Relaxed structures: Ga5AlN2P4

One point defect at a time was put into Ga5AlN2P4: N vacancy (site 1 of 2); P-on-Ga antisite (site 1 of 5); P-on-Ga antisite (site 5 of 5). The perfect cell has 36 atoms. Its lattice was held, and the atoms relaxed.

Ga5AlN2P4 (Cm), relaxed in r2SCAN:
{"group": "Cm", "cell": {"a": 13.574, "b": 3.63, "c": 8.588, "beta": 105.76}, "sites": [["Al", "2a", 0.4452, 0.5, 0.3798], ["Ga", "2a", 0.0706, 0.5, 0.0873], ["Ga", "2a", 0.1302, 0.5, 0.7382], ["Ga", "2a", 0.2215, 0, 0.4859], ["Ga", "2a", 0.2578, 0, 0.0457], ["Ga", "2a", 0.3739, 0.5, 0.7578], ["N", "2a", 0.1816, 0.5, 0.978], ["N", "2a", 0.2345, 0.5, 0.6105], ["P", "2a", 0.0212, 0, 0.6578], ["P", "2a", 0.0781, 0, 0.2589], ["P", "2a", 0.3373, 0, 0.3251], ["P", "2a", 0.3961, 0, 0.9272]]}

A neutral N vacancy (site 1 of 2) in Ga5AlN2P4 (Cm), 36-atom cell, relaxed in r2SCAN:
35
Lattice="2.3578 0 -8.2583 -6.7868 5.4443 -0.0203 6.7868 5.4443 0.0203" pbc="T T T"
Ga 5.779 3.583 -7.905
Ga -1.042 5.444 -7.881
Ga 5.779 7.305 -7.905
Ga 3.08 1.793 -7.578
Ga 3.08 9.096 -7.578
Ga 3.138 5.444 -7.361
P -3.948 5.444 -6.145
P 2.894 3.569 -6.047
P 2.894 7.319 -6.047
P -0.57 1.847 -5.634
P -0.591 5.444 -5.583
P -0.57 9.042 -5.634
Al 0.77 3.642 -5.157
Al 7.523 5.444 -5.151
Al 0.77 7.246 -5.157
Ga -2.538 5.444 -4.251
Ga 4.347 3.433 -4.154
Ga 4.347 7.455 -4.154
N -2.664 3.759 -3.179
N -2.664 7.129 -3.179
P -5.778 5.444 -2.885
P 1.087 3.58 -2.837
P 1.087 7.309 -2.837
Ga 5.375 5.444 -2.4
Ga 2.377 1.754 -2.167
Ga 2.377 9.134 -2.167
Ga -1.145 3.648 -1.927
Ga 2.008 5.444 -1.944
Ga -1.145 7.241 -1.927
P -1.261 1.708 -0.712
P -1.261 9.18 -0.712
P -1.185 5.444 -0.495
N -4.276 3.657 -0.215
N -4.276 7.232 -0.215
N 2.498 5.444 -0.107

A neutral N vacancy (site 1 of 2) in Ga5AlN2P4 (Cm), 36-atom cell, relaxed in PBEsol:
35
Lattice="2.3548 0 -8.2397 -6.7769 5.4297 -0.0198 6.7769 5.4297 0.0198" pbc="T T T"
Ga 5.769 3.577 -7.888
Ga -1.045 5.43 -7.861
Ga 5.769 7.282 -7.888
Ga 3.08 1.787 -7.566
Ga 3.08 9.072 -7.566
Ga 3.151 5.43 -7.358
P -3.935 5.43 -6.128
P 2.903 3.559 -6.037
P 2.903 7.301 -6.037
P -0.592 1.838 -5.612
P -0.604 5.43 -5.567
P -0.592 9.022 -5.612
Al 0.769 3.63 -5.163
Al 0.769 7.229 -5.163
Al 7.512 5.43 -5.143
Ga -2.541 5.43 -4.229
Ga 4.321 3.424 -4.124
Ga 4.321 7.435 -4.124
N -2.664 3.751 -3.16
N -2.664 7.108 -3.16
P -5.789 5.43 -2.87
P 1.087 3.571 -2.842
P 1.087 7.289 -2.842
Ga 5.344 5.43 -2.406
Ga 2.368 1.749 -2.16
Ga 2.368 9.111 -2.16
Ga 2.065 5.43 -1.978
Ga -1.134 3.641 -1.918
Ga -1.134 7.218 -1.918
P -1.254 1.693 -0.709
P -1.254 9.166 -0.709
P -1.178 5.43 -0.475
N -4.265 3.647 -0.213
N -4.265 7.213 -0.213
N 2.512 5.43 -0.12

A neutral P-on-Ga antisite (site 1 of 5) in Ga5AlN2P4 (Cm), 36-atom cell, relaxed in r2SCAN:
36
Lattice="2.3578 0 -8.2583 -6.7868 5.4443 -0.0203 6.7868 5.4443 0.0203" pbc="T T T"
Ga 5.772 3.48 -7.909
Ga -1.038 5.444 -7.898
Ga 5.772 7.408 -7.909
Ga 3.147 5.444 -7.568
Ga 3.11 1.796 -7.533
Ga 3.11 9.093 -7.533
P 2.85 3.629 -6.131
P -3.988 5.444 -6.119
P 2.85 7.26 -6.131
P -0.632 1.837 -5.58
P -0.612 5.444 -5.586
P -0.632 9.052 -5.58
Al 0.751 3.646 -5.16
Al 0.751 7.243 -5.16
Al 7.476 5.444 -5.136
Ga 4.188 3.498 -4.187
Ga -2.561 5.444 -4.244
Ga 4.188 7.39 -4.187
N -2.681 3.707 -3.202
N -2.681 7.181 -3.202
N 3.845 5.444 -3.015
P -5.783 5.444 -2.868
P 1.186 3.702 -2.807
P 1.186 7.187 -2.807
Ga 2.386 1.77 -2.151
Ga 2.386 9.119 -2.151
P 2.388 5.444 -2.129
Ga -1.115 3.672 -2.001
Ga -1.115 7.217 -2.001
Ga 5.558 5.444 -1.93
P -1.21 1.849 -0.611
P -1.211 5.444 -0.565
P -1.21 9.039 -0.611
N 2.508 5.444 -0.426
N -4.271 3.693 -0.203
N -4.271 7.195 -0.203

A neutral P-on-Ga antisite (site 1 of 5) in Ga5AlN2P4 (Cm), 36-atom cell, relaxed in PBEsol:
36
Lattice="2.3548 0 -8.2397 -6.7769 5.4297 -0.0198 6.7769 5.4297 0.0198" pbc="T T T"
Ga 5.755 3.485 -7.892
Ga -1.037 5.43 -7.875
Ga 5.755 7.375 -7.892
Ga 3.155 5.43 -7.557
Ga 3.115 1.789 -7.52
Ga 3.115 9.07 -7.52
P 2.858 3.619 -6.121
P -3.971 5.43 -6.105
P 2.858 7.24 -6.121
P -0.655 1.827 -5.561
P -0.623 5.43 -5.567
P -0.655 9.033 -5.561
Al 0.749 3.63 -5.168
Al 0.749 7.229 -5.168
Al 7.465 5.43 -5.141
Ga 4.164 3.507 -4.155
Ga -2.564 5.43 -4.221
Ga 4.164 7.352 -4.155
N -2.678 3.694 -3.191
N -2.678 7.165 -3.191
N 3.843 5.43 -3.023
P -5.776 5.43 -2.869
P 1.186 3.686 -2.81
P 1.186 7.173 -2.81
Ga 2.386 1.761 -2.144
P 2.378 5.43 -2.132
Ga 2.386 9.098 -2.144
Ga -1.108 3.662 -1.999
Ga -1.108 7.197 -1.999
Ga 5.556 5.43 -1.927
P -1.206 1.845 -0.599
P -1.204 5.43 -0.553
P -1.206 9.015 -0.599
N 2.519 5.43 -0.423
N -4.258 3.683 -0.203
N -4.258 7.177 -0.203

A neutral P-on-Ga antisite (site 5 of 5) in Ga5AlN2P4 (Cm), 36-atom cell, relaxed in r2SCAN:
36
Lattice="2.3578 0 -8.2583 -6.7868 5.4443 -0.0203 6.7868 5.4443 0.0203" pbc="T T T"
Ga -1.188 5.444 -7.971
Ga 5.822 3.529 -7.808
Ga 5.822 7.36 -7.808
P 3.34 5.444 -7.694
Ga 3.067 1.888 -7.529
Ga 3.067 9.001 -7.529
P 2.869 3.795 -6.177
P -3.992 5.444 -6.162
P 2.869 7.094 -6.177
P -0.688 5.444 -5.634
P -0.547 1.859 -5.532
P -0.547 9.03 -5.532
Al 0.755 3.736 -5.126
Al 7.521 5.444 -5.083
Al 0.755 7.152 -5.126
Ga -2.597 5.444 -4.254
Ga 4.239 3.638 -4.235
Ga 4.239 7.251 -4.235
N -2.723 3.591 -3.265
N -2.723 7.298 -3.265
N 4.119 5.444 -3.186
P 1.084 3.669 -2.805
P -5.687 5.444 -2.819
P 1.084 7.22 -2.805
Ga 2.373 1.837 -2.154
Ga 2.373 9.051 -2.154
Ga 2.416 5.444 -2.124
Ga -1.192 3.676 -2.014
Ga 5.661 5.444 -1.957
Ga -1.192 7.212 -2.014
P -1.235 1.845 -0.624
P -1.495 5.444 -0.632
P -1.235 9.043 -0.624
N -4.334 3.558 -0.186
N -4.334 7.33 -0.186
N 2.629 5.444 -0.009

A neutral P-on-Ga antisite (site 5 of 5) in Ga5AlN2P4 (Cm), 36-atom cell, relaxed in PBEsol:
36
Lattice="2.3548 0 -8.2397 -6.7769 5.4297 -0.0198 6.7769 5.4297 0.0198" pbc="T T T"
Ga -1.189 5.43 -7.96
Ga 5.807 3.525 -7.791
Ga 5.807 7.335 -7.791
P 3.322 5.43 -7.695
Ga 3.067 1.884 -7.516
Ga 3.067 8.976 -7.516
P 2.87 3.792 -6.173
P -3.975 5.43 -6.152
P 2.87 7.067 -6.173
P -0.71 5.43 -5.625
P -0.558 1.858 -5.517
P -0.558 9.001 -5.517
Al 0.755 3.735 -5.128
Al 7.509 5.43 -5.087
Al 0.755 7.124 -5.128
Ga 4.225 3.631 -4.215
Ga -2.605 5.43 -4.229
Ga 4.225 7.229 -4.215
N -2.718 3.589 -3.248
N 4.112 5.43 -3.178
N -2.718 7.27 -3.248
P 1.083 3.661 -2.804
P -5.68 5.43 -2.82
P 1.083 7.199 -2.804
Ga 2.368 1.832 -2.15
Ga 2.368 9.028 -2.15
Ga 2.416 5.43 -2.113
Ga -1.183 3.675 -2.004
Ga 5.657 5.43 -1.955
Ga -1.183 7.185 -2.004
P -1.232 1.841 -0.617
P -1.45 5.43 -0.578
P -1.232 9.018 -0.617
N -4.322 3.55 -0.19
N -4.322 7.31 -0.19
N 2.629 5.43 -0.021
